Relaxed structures: GaAlP2

The Al and Ga atoms of GaAlP2 were arranged in different patterns on the sites that they share. All patterns used one cell of 16 atoms with 8 of these sites, and the atoms and the lattice relaxed.

GaAlP2 (Ima2), relaxed in PBEsol:
{"group": "Ima2", "cell": {"a": 7.715, "b": 7.715, "c": 10.913}, "sites": [["Al", "4a", 0, 0, 0.0001], ["Al", "4b", 0.25, 0.2495, 0.25], ["Ga", "4a", 0, 0, 0.4999], ["Ga", "4b", 0.25, 0.7498, 0.25], ["P", "4b", 0.25, 0, 0.6249], ["P", "4b", 0.25, 0.5004, 0.625], ["P", "8c", 0.0001, 0.7499, 0.875]]}

GaAlP2 (F-43m), relaxed in PBEsol:
{"group": "F-43m", "cell": {"a": 10.912}, "sites": [["Al", "16e", 0.1249, 0.1249, 0.3751], ["Ga", "16e", 0.1251, 0.1251, 0.8749], ["P", "4a", 0, 0, 0], ["P", "4b", 0, 0, 0.5], ["P", "24g", 0.0001, 0.25, 0.75]]}
